Na2AuCuTe2 (P-6m2)

Na2AuCuTe2 was modelled from K2AuCuTe2 (P-6m2) by replacing K by Na.

Method
r2SCAN: meta-GGA DFT (VASP), gave the structure
HSE06: hybrid DFT (VASP), at the r2SCAN geometry
PBEsol: plane-wave DFT (VASP), relaxed for itself
MACE-MPA-0: machine-learned potential, relaxed for itself

Computing times, on virtual CPUs of a shared Intel Xeon server
Method | k-points | One run
r2SCAN (VASP) | 9×9×4 | not given
r2SCAN (GPAW) | 9×9×4 | 3.2 min on 2 CPUs
PBEsol (VASP) | 9×9×4 | not given
mTASK (VASP) | 9×9×4 | not given
HSE06 (VASP) | 8×8×4 | not given
MACE-MPA-0 | n/a | under 1 s on 1 CPU
One run is the wall time to compute the 6-atom cell from scratch, at fixed geometry with those k-points, plus any analysis of its bands, orbitals and charges, which differs between methods. HSE06 (VASP) takes its exact exchange from every second k-point along each axis.

Spin-orbit coupling is left out of the properties listed below, though the crystal holds Te.

Structure
The crystal is hexagonal (P-6m2). Its primitive cell in fractional coordinates:
a, b, c = 4.551, 4.551, 8.48 Å; α, β, γ = 90°, 90°, 120°
Na 0 0 0.2471
Na 0 0 0.7529
Cu 0.3333 0.6667 0
Te 0.3333 0.6667 0.5
Te 0.6667 0.3333 0
Au 0.6667 0.3333 0.5

Properties
Property | Method and value
Band gap (eV) | r2SCAN gives 0.00, HSE06 gives 0.20, PBEsol gives 0.00
Formation energy (eV/atom) | r2SCAN gives −0.593, PBEsol gives −0.451, MACE-MPA-0 gives −0.517
Volume per atom (Å³) | r2SCAN gives 25.35, PBEsol gives 24.95, MACE-MPA-0 gives 26.92
Bulk modulus (GPa) | PBEsol gives 36, MACE-MPA-0 gives 35
Shear modulus (GPa) | PBEsol gives 14, MACE-MPA-0 gives 12
Debye temperature from elasticity (K) | PBEsol gives 174, MACE-MPA-0 gives 162
Highest TO phonon at Γ (cm⁻¹) | PBEsol gives 172, MACE-MPA-0 gives 172

It has no band gap in r2SCAN.

Stability
At 0 K, PBEsol finds it unstable, with imaginary vibration at the zone centre (down to 29i cm⁻¹).